Relaxed structures: Cd2As2O7

Films of Cd2As2O7 with (110) faces were cut to different thicknesses. Each has the bulk's composition, and bare surfaces. The in-plane lattice was held at the bulk's, and all atoms relaxed.

Cd2As2O7 (C2/m), relaxed in PBE (Quantum ESPRESSO):
{"group": "C2/m", "cell": {"a": 7.14, "b": 9.247, "c": 4.963, "beta": 102.11}, "sites": [["As", "4i", 0.2272, 0, 0.9081], ["Cd", "4h", 0, 0.3042, 0.5], ["O", "2a", 0, 0, 0], ["O", "4i", 0.1121, 0.5, 0.7824], ["O", "8j", 0.2355, 0.1555, 0.7216]]}

The (110) surface of Cd2As2O7 (C2/m), 5.6 Å film, relaxed in PBE (Quantum ESPRESSO):
11
Lattice="4.963 -0.0025 0 -0.7462 5.7937 0 0 0 17.3322" pbc="T T F"
O 3.214 2.436 6.408
O 0.082 4.683 6.429
Cd 1.869 0.763 7.089
As 4.318 3.395 7.302
O 0.49 2.318 8.073
O 3.474 4.189 8.666
O 2.242 0.269 9.259
As 2.631 4.984 10.03
Cd 0.863 1.824 10.243
O 4.481 0.149 10.924
O 1.904 3.699 10.903

The (110) surface of Cd2As2O7 (C2/m), 11.1 Å film, relaxed in PBE (Quantum ESPRESSO):
22
Lattice="4.963 -0.0025 0 -0.7462 5.7937 0 0 0 22.8933" pbc="T T F"
O 3.25 2.386 6.354
O -0.167 4.806 6.672
Cd 1.794 0.848 7.097
As 4.213 3.362 7.386
O 0.454 2.366 8.151
O 3.071 3.766 8.738
O 2.558 0.516 9.165
As 2.69 5.044 9.939
Cd 1.034 1.958 10.348
O 4.096 5.695 10.663
O 1.756 4.064 10.995
O 4.451 2.713 11.898
O 2.11 1.081 12.231
Cd 0.209 4.822 12.545
As 3.516 1.732 12.955
O 4.395 0.468 13.728
O 3.136 3.011 14.155
O 0.79 4.413 14.743
As 1.993 3.415 15.507
Cd 0.195 0.137 15.796
O 1.411 1.973 16.221
O 2.956 4.391 16.539

The (110) surface of Cd2As2O7 (C2/m), 16.7 Å film, relaxed in PBE (Quantum ESPRESSO):
33
Lattice="4.963 -0.0025 0 -0.7462 5.7937 0 0 0 28.4544" pbc="T T F"
O 3.25 2.383 6.352
O -0.18 4.804 6.66
Cd 1.793 0.838 7.073
As 4.216 3.357 7.383
O 0.47 2.365 8.134
O 3.116 3.739 8.77
O 2.557 0.484 9.127
As 2.692 5.043 9.934
Cd 1.023 1.965 10.335
O 4.101 5.706 10.651
O 1.768 4.037 10.983
O 2.262 0.963 12.036
O 4.494 2.735 12.052
Cd 0.244 4.858 12.534
As 3.533 1.642 12.958
O 4.466 0.441 13.763
O 2.732 2.588 14.227
O 0.998 4.734 14.692
As 1.931 3.533 15.496
Cd 0.257 0.319 15.92
O 0.97 2.44 16.402
O 3.202 4.212 16.418
O 3.696 1.139 17.472
O 0.617 5.262 17.804
Cd 4.441 3.21 18.119
As 2.772 0.132 18.52
O 2.907 4.691 19.327
O 2.348 1.436 19.684
O 0.031 2.813 20.32
As 1.247 1.818 21.072
Cd 3.671 4.337 21.381
O 0.681 0.374 21.794
O 2.213 2.792 22.103
